Relaxed structures: Mg2Zn3O5

The amount of Mn in Mg2Zn3O5 was varied, by putting it in place of one Zn atom (site 3 of 3) in cells of 30 and 20 atoms. In each cell the atoms and the lattice relaxed.

Mg2Zn3O5 (R3m), relaxed in PBEsol (VASP):
{"group": "R3m", "cell": {"a": 3.23, "c": 39.415}, "sites": [["Mg", "3a", 0, 0, 0.4003], ["Mg", "3a", 0, 0, 0.8006], ["O", "3a", 0, 0, 0.1496], ["O", "3a", 0, 0, 0.3502], ["O", "3a", 0, 0, 0.5498], ["O", "3a", 0, 0, 0.7503], ["O", "3a", 0, 0, 0.9498], ["Zn", "3a", 0, 0, 0.1997], ["Zn", "3a", 0, 0, 0.5999], ["Zn", "3a", 0, 0, 0.9998]]}

Mn substituting for Zn (site 3 of 3) in Mg2Zn3O5 (R3m), 11.1% Mn, spin-polarized, relaxed in PBEsol (VASP):
30
Lattice="0.0002 -5.6035 -0.0002 -4.8531 2.8019 0.0003 1.6183 -0.9343 -13.1652" pbc="T T T"
O 0 -3.769 -11.197
O -3.206 -3.719 -11.197
O -1.646 -0.918 -11.197
Zn -3.235 -1.868 -10.523
Mn 0 -1.868 -10.534
Zn -1.618 0.934 -10.523
O -3.235 -1.868 -8.546
O 0 -1.868 -8.513
O -1.617 0.934 -8.546
Zn 0.001 -5.598 -7.874
Zn -1.622 -2.805 -7.874
Zn -3.231 -0.003 -7.874
O 0.001 -5.601 -5.903
O -1.62 -2.804 -5.902
O -3.233 -0.001 -5.902
Mg 0 -3.734 -5.284
Mg -1.616 -0.935 -5.286
Mg -3.237 1.867 -5.284
O 0 -3.735 -3.303
O -1.617 -0.934 -3.306
O -3.236 1.867 -3.303
Mg -3.234 -1.867 -2.65
Mg -0.001 -1.867 -2.648
Mg -1.617 0.933 -2.65
O -3.232 -1.866 -0.673
O -0.003 -1.866 -0.671
O -1.618 0.93 -0.673
Zn -4.849 -2.799 -0.006
Zn -1.618 -2.806 -0.006
Zn -3.239 0.002 -0.006

Mn substituting for Zn (site 3 of 3) in Mg2Zn3O5 (R3m), 16.7% Mn, spin-polarized, relaxed in PBEsol (VASP):
20
Lattice="-1.6202 2.8062 0 1.6202 2.8062 0 0 -1.8708 -26.3774" pbc="T T T"
O 0 3.742 -24.458
Mn 0 0 -23.72
O 0 0 -21.707
Zn 0 1.871 -21.033
O 0 1.871 -19.071
Mg 0 3.742 -18.441
O 0 3.742 -16.468
Mg 0 0 -15.8
O 0 0 -13.831
Zn 0 1.871 -13.157
O 0 1.871 -11.187
Zn 0 3.742 -10.541
O 0 3.742 -8.564
Zn 0 0 -7.915
O 0 0 -5.936
Mg 0 1.871 -5.332
O 0 1.871 -3.343
Mg 0 3.742 -2.703
O 0 3.742 -0.716
Zn 0 0 -0.068
